Relaxed structures: Hf3TiO8

In Hf3TiO8, one O atom in 32 (site 4 of 8) was replaced by N or P. All runs used one cell of 48 atoms, in which the atoms and the lattice relaxed.

Hf3TiO8 (Pm), relaxed in HSE06:
{"group": "Pm", "cell": {"a": 5.52, "b": 3.298, "c": 6.393, "beta": 94.19}, "sites": [["Hf", "1a", 0.2367, 0, 0.1036], ["Hf", "1a", 0.7583, 0, 0.395], ["Hf", "1b", 0.2574, 0.5, 0.6146], ["O", "1a", 0.0217, 0, 0.6319], ["O", "1a", 0.3796, 0, 0.4158], ["O", "1a", 0.452, 0, 0.8424], ["O", "1a", 0.8426, 0, 0.0571], ["O", "1b", 0.015, 0.5, 0.3283], ["O", "1b", 0.1083, 0.5, 0.9252], ["O", "1b", 0.5312, 0.5, 0.1579], ["O", "1b", 0.6629, 0.5, 0.6126], ["Ti", "1b", 0.7341, 0.5, 0.9156]]}

Hf3TiO8 (Pm), relaxed in PBEsol:
{"group": "Pm", "cell": {"a": 5.502, "b": 3.273, "c": 6.386, "beta": 93.65}, "sites": [["Hf", "1a", 0.2363, 0, 0.1084], ["Hf", "1a", 0.7556, 0, 0.3918], ["Hf", "1b", 0.2574, 0.5, 0.6165], ["O", "1a", 0.0157, 0, 0.6344], ["O", "1a", 0.3775, 0, 0.4192], ["O", "1a", 0.4547, 0, 0.8428], ["O", "1a", 0.843, 0, 0.058], ["O", "1b", 0.02, 0.5, 0.3264], ["O", "1b", 0.1119, 0.5, 0.9254], ["O", "1b", 0.531, 0.5, 0.1605], ["O", "1b", 0.6605, 0.5, 0.6065], ["Ti", "1b", 0.7364, 0.5, 0.91]]}

Hf3TiO8 (Pm), relaxed in r2SCAN:
{"group": "Pm", "cell": {"a": 5.524, "b": 3.298, "c": 6.402, "beta": 93.96}, "sites": [["Hf", "1a", 0.2369, 0, 0.1052], ["Hf", "1a", 0.7571, 0, 0.394], ["Hf", "1b", 0.257, 0.5, 0.615], ["O", "1a", 0.0188, 0, 0.6333], ["O", "1a", 0.3785, 0, 0.4169], ["O", "1a", 0.4526, 0, 0.8423], ["O", "1a", 0.8436, 0, 0.058], ["O", "1b", 0.0168, 0.5, 0.3282], ["O", "1b", 0.1111, 0.5, 0.9255], ["O", "1b", 0.5311, 0.5, 0.1591], ["O", "1b", 0.6613, 0.5, 0.6092], ["Ti", "1b", 0.7353, 0.5, 0.9133]]}

Hf3TiO8 (Pm), relaxed in HISS:
{"group": "Pm", "cell": {"a": 5.508, "b": 3.286, "c": 6.369, "beta": 94.1}, "sites": [["Hf", "1a", 0.2359, 0, 0.1045], ["Hf", "1a", 0.7578, 0, 0.3952], ["Hf", "1b", 0.2576, 0.5, 0.615], ["O", "1a", 0.0215, 0, 0.6316], ["O", "1a", 0.3797, 0, 0.4166], ["O", "1a", 0.4521, 0, 0.8424], ["O", "1a", 0.842, 0, 0.0567], ["O", "1b", 0.0167, 0.5, 0.3271], ["O", "1b", 0.1078, 0.5, 0.9251], ["O", "1b", 0.5315, 0.5, 0.1581], ["O", "1b", 0.6636, 0.5, 0.612], ["Ti", "1b", 0.7339, 0.5, 0.9157]]}

N substituting for O (site 4 of 8) in Hf3TiO8 (Pm), 1 in 32, spin-polarized, relaxed in HSE06:
48
Lattice="5.3082 0 -6.2068 5.527 -6.5959 0.1865 -5.527 -6.5959 -0.1865" pbc="T T T"
O 0.697 -6.596 -6.027
O 6.207 -9.897 -5.797
O 6.207 -3.295 -5.797
O 6.133 -6.596 -5.711
Hf 4.037 -9.897 -5.598
Hf 3.994 -6.596 -5.574
Hf 4.037 -3.295 -5.598
O 2.413 -8.229 -5.276
Hf 9.621 -6.596 -5.336
O 2.413 -4.963 -5.276
O 7.972 -8.193 -5.167
O 7.972 -4.999 -5.167
O -0.251 -8.188 -4.315
O -0.251 -5.003 -4.315
O 5.29 -8.291 -4.091
O 5.29 -4.901 -4.091
Hf 1.204 -9.884 -3.822
O -2.228 -6.596 -3.773
Hf 1.229 -6.596 -3.828
Hf 1.204 -3.308 -3.822
O 3.3 -9.938 -3.637
O 3.313 -6.596 -3.594
Hf 6.721 -6.596 -3.605
O 3.3 -3.253 -3.637
O 1.806 -8.27 -2.453
Hf -1.516 -8.225 -2.493
Hf -1.516 -4.967 -2.493
O 1.806 -4.922 -2.453
O 1.752 -11.548 -2.428
O -0.194 -9.855 -2.356
O -0.194 -3.337 -2.356
O 1.752 -1.643 -2.428
Hf 4.036 -8.284 -2.337
O -0.142 -6.596 -2.319
Hf 4.036 -4.907 -2.337
O 5.289 -6.596 -2.177
O -2.506 -6.596 -1.11
O 3.011 -9.988 -0.917
N 2.767 -6.596 -0.927
O 3.011 -3.204 -0.917
O -0.621 -11.548 -0.514
Ti 1.466 -11.51 -0.488
O -0.613 -8.231 -0.479
Ti 1.431 -8.164 -0.509
O -0.613 -4.961 -0.479
Ti 1.431 -5.028 -0.509
Ti 1.466 -1.682 -0.488
O -0.621 -1.643 -0.514

N substituting for O (site 4 of 8) in Hf3TiO8 (Pm), 1 in 32, spin-polarized, relaxed in PBEsol:
48
Lattice="5.318 0 -6.2269 5.5092 -6.5398 0.1631 -5.5092 -6.5398 -0.1631" pbc="T T T"
O 0.713 -6.54 -6.006
O 6.209 -9.804 -5.817
O 6.143 -6.54 -5.751
O 6.209 -3.275 -5.817
Hf 4.05 -9.815 -5.581
Hf 4.017 -6.54 -5.564
Hf 4.05 -3.265 -5.581
Hf 9.592 -6.54 -5.363
O 2.431 -8.17 -5.276
O 2.431 -4.91 -5.276
O 7.969 -8.121 -5.167
O 7.969 -4.959 -5.167
O -0.252 -8.137 -4.315
O -0.252 -4.943 -4.315
O 5.265 -8.211 -4.126
O 5.265 -4.869 -4.126
Hf 1.25 -6.54 -3.853
Hf 1.226 -9.806 -3.848
Hf 1.226 -3.274 -3.848
O -2.188 -6.54 -3.741
Hf 6.735 -6.54 -3.663
O 3.316 -9.849 -3.625
O 3.329 -6.54 -3.59
O 3.316 -3.231 -3.625
O 1.775 -11.445 -2.463
Hf -1.5 -8.163 -2.475
O 1.815 -8.19 -2.502
Hf -1.5 -4.917 -2.475
O 1.815 -4.889 -2.502
O 1.775 -1.634 -2.463
O -0.151 -9.778 -2.336
Hf 4.025 -8.202 -2.331
O -0.106 -6.54 -2.302
Hf 4.025 -4.878 -2.331
O -0.151 -3.301 -2.336
O 5.324 -6.54 -2.183
O -2.522 -6.54 -1.09
O 2.987 -9.848 -0.927
N 2.785 -6.54 -0.934
O 2.987 -3.232 -0.927
Ti 1.422 -8.108 -0.565
Ti 1.422 -4.971 -0.565
O -0.623 -11.453 -0.505
Ti 1.444 -11.421 -0.524
O -0.639 -8.166 -0.482
O -0.639 -4.913 -0.482
Ti 1.444 -1.658 -0.524
O -0.623 -1.627 -0.505

N substituting for O (site 4 of 8) in Hf3TiO8 (Pm), 1 in 32, spin-polarized, relaxed in r2SCAN:
48
Lattice="5.3236 0 -6.2298 5.5297 -6.5918 0.1757 -5.5297 -6.5918 -0.1757" pbc="T T T"
O 0.705 -6.592 -6.025
O 6.215 -9.889 -5.814
O 6.215 -3.295 -5.814
O 6.142 -6.592 -5.738
Hf 4.048 -9.894 -5.607
Hf 4.009 -6.592 -5.588
Hf 4.048 -3.29 -5.607
Hf 9.63 -6.592 -5.354
O 2.428 -8.232 -5.289
O 2.428 -4.952 -5.289
O 7.987 -8.183 -5.177
O 7.987 -5 -5.177
O -0.253 -8.185 -4.32
O -0.253 -4.998 -4.32
O 5.295 -8.283 -4.11
O 5.295 -4.9 -4.11
Hf 1.218 -9.88 -3.84
O -2.214 -6.592 -3.764
Hf 1.242 -6.592 -3.843
Hf 1.218 -3.304 -3.84
O 3.316 -9.931 -3.643
O 3.33 -6.592 -3.606
Hf 6.74 -6.592 -3.64
O 3.316 -3.252 -3.643
O 1.77 -11.537 -2.452
O 1.817 -8.259 -2.489
Hf -1.51 -8.224 -2.491
Hf -1.51 -4.96 -2.491
O 1.817 -4.924 -2.489
O 1.77 -1.647 -2.452
O -0.172 -9.85 -2.351
O -0.172 -3.334 -2.351
Hf 4.044 -8.276 -2.344
O -0.123 -6.592 -2.311
Hf 4.044 -4.908 -2.344
O 5.317 -6.592 -2.185
O -2.517 -6.592 -1.105
O 3.007 -9.944 -0.926
N 2.778 -6.592 -0.936
O 3.007 -3.239 -0.926
O -0.629 -11.546 -0.51
Ti 1.456 -11.507 -0.505
O -0.633 -8.231 -0.48
Ti 1.429 -8.167 -0.537
O -0.633 -4.953 -0.48
Ti 1.429 -5.017 -0.537
Ti 1.456 -1.676 -0.505
O -0.629 -1.637 -0.51

P substituting for O (site 4 of 8) in Hf3TiO8 (Pm), 1 in 32, spin-polarized, relaxed in HSE06:
48
Lattice="5.3079 0 -6.2026 5.6113 -6.637 0.2586 -5.6113 -6.637 -0.2586" pbc="T T T"
O 0.761 -6.635 -5.879
O 6.099 -10.11 -5.766
O 6.099 -3.16 -5.766
Hf 3.932 -9.992 -5.655
Hf 3.932 -3.277 -5.655
Hf 4.005 -6.635 -5.521
O 2.451 -8.316 -5.305
O 2.451 -4.953 -5.305
O 7.816 -8.556 -5.031
Hf 9.967 -6.635 -4.997
O 7.816 -4.713 -5.031
O -0.293 -8.206 -4.283
O -0.293 -5.063 -4.283
O 5.32 -8.124 -4.16
O 5.32 -5.145 -4.16
Hf 1.219 -9.957 -3.916
Hf 1.219 -3.312 -3.916
O -2.359 -6.635 -3.827
Hf 1.209 -6.635 -3.709
O 3.361 -9.971 -3.633
O 3.28 -6.635 -3.558
O 3.361 -3.299 -3.633
Hf 6.748 -6.635 -3.483
O 1.748 -11.623 -2.463
O 1.752 -8.365 -2.496
Hf -1.566 -8.292 -2.546
Hf -1.566 -4.978 -2.546
O 1.752 -4.904 -2.496
O 1.748 -1.646 -2.463
O -0.244 -9.972 -2.431
O -0.288 -6.635 -2.356
O -0.244 -3.297 -2.431
Hf 4.049 -8.338 -2.342
Hf 4.049 -4.931 -2.342
O 5.284 -6.635 -2.1
O -2.571 -6.635 -1.115
O 2.986 -10.001 -0.931
O 2.986 -3.268 -0.931
Ti 1.399 -8.607 -0.556
Ti 1.399 -4.662 -0.556
O -0.716 -11.706 -0.486
Ti 1.551 -11.731 -0.479
O -0.627 -8.297 -0.495
P 2.877 -6.635 -0.467
O -0.627 -4.973 -0.495
O -0.716 -1.563 -0.486
Ti 1.551 -1.538 -0.479
O 1.266 -6.635 -0.037

P substituting for O (site 4 of 8) in Hf3TiO8 (Pm), 1 in 32, spin-polarized, relaxed in PBEsol:
48
Lattice="5.3264 0 -6.2142 5.5933 -6.5852 0.2269 -5.5933 -6.5852 -0.2269" pbc="T T T"
O 0.778 -6.583 -5.897
O 6.119 -10.045 -5.785
O 6.119 -3.121 -5.785
Hf 3.961 -9.916 -5.621
Hf 3.961 -3.25 -5.621
Hf 4.022 -6.583 -5.51
O 2.469 -8.231 -5.281
O 2.469 -4.935 -5.281
O 7.828 -8.475 -5.053
O 7.828 -4.69 -5.053
Hf 9.957 -6.583 -5.025
O -0.29 -8.172 -4.288
O -0.29 -4.994 -4.288
O 5.31 -8.1 -4.182
O 5.31 -5.066 -4.182
Hf 1.235 -9.877 -3.918
Hf 1.235 -3.289 -3.918
O -2.326 -6.583 -3.789
Hf 1.253 -6.583 -3.745
O 3.376 -9.896 -3.613
Hf 6.762 -6.583 -3.568
O 3.376 -3.269 -3.613
O 3.319 -6.583 -3.539
O 1.761 -11.533 -2.495
O 1.786 -8.292 -2.528
Hf -1.554 -8.22 -2.513
Hf -1.554 -4.945 -2.513
O 1.786 -4.873 -2.528
O 1.761 -1.633 -2.495
O -0.193 -9.876 -2.376
O -0.235 -6.583 -2.36
O -0.193 -3.29 -2.376
Hf 4.059 -8.272 -2.335
Hf 4.059 -4.894 -2.335
O 5.329 -6.583 -2.129
O -2.551 -6.583 -1.111
O 2.971 -9.95 -0.931
O 2.971 -3.216 -0.931
Ti 1.362 -8.545 -0.607
Ti 1.362 -4.621 -0.607
O -0.741 -11.617 -0.497
Ti 1.544 -11.624 -0.521
O -0.646 -8.227 -0.482
P 2.853 -6.583 -0.466
O -0.646 -4.939 -0.482
O -0.741 -1.549 -0.497
Ti 1.544 -1.542 -0.521
O 1.23 -6.583 -0.006

P substituting for O (site 4 of 8) in Hf3TiO8 (Pm), 1 in 32, spin-polarized, relaxed in r2SCAN:
48
Lattice="5.334 0 -6.2163 5.6159 -6.6409 0.2395 -5.6159 -6.6409 -0.2395" pbc="T T T"
O 0.772 -6.638 -5.903
O 6.121 -10.124 -5.78
O 6.121 -3.153 -5.78
Hf 3.956 -9.996 -5.648
Hf 3.956 -3.281 -5.648
Hf 4.027 -6.638 -5.525
O 2.471 -8.305 -5.298
O 2.471 -4.971 -5.298
O 7.843 -8.57 -5.048
Hf 9.99 -6.638 -5.035
O 7.843 -4.707 -5.048
O -0.289 -8.218 -4.288
O -0.289 -5.059 -4.288
O 5.329 -8.149 -4.169
O 5.329 -5.128 -4.169
Hf 1.237 -9.961 -3.917
Hf 1.237 -3.316 -3.917
O -2.343 -6.638 -3.821
Hf 1.238 -6.638 -3.733
O 3.385 -9.976 -3.628
O 3.385 -3.301 -3.628
O 3.311 -6.638 -3.55
Hf 6.774 -6.638 -3.536
O 1.764 -11.631 -2.491
O 1.779 -8.369 -2.521
Hf -1.558 -8.29 -2.536
Hf -1.558 -4.987 -2.536
O 1.779 -4.908 -2.521
O 1.764 -1.646 -2.491
O -0.213 -9.968 -2.403
O -0.25 -6.638 -2.355
O -0.213 -3.309 -2.403
Hf 4.074 -8.343 -2.343
Hf 4.074 -4.934 -2.343
O 5.328 -6.638 -2.115
O -2.558 -6.638 -1.119
O 2.987 -10.028 -0.936
O 2.987 -3.249 -0.936
Ti 1.376 -8.616 -0.584
Ti 1.376 -4.661 -0.584
O -0.742 -11.707 -0.495
Ti 1.556 -11.724 -0.503
O -0.642 -8.298 -0.489
P 2.842 -6.638 -0.454
O -0.642 -4.979 -0.489
O -0.742 -1.57 -0.495
Ti 1.556 -1.553 -0.503
O 1.237 -6.638 0.03
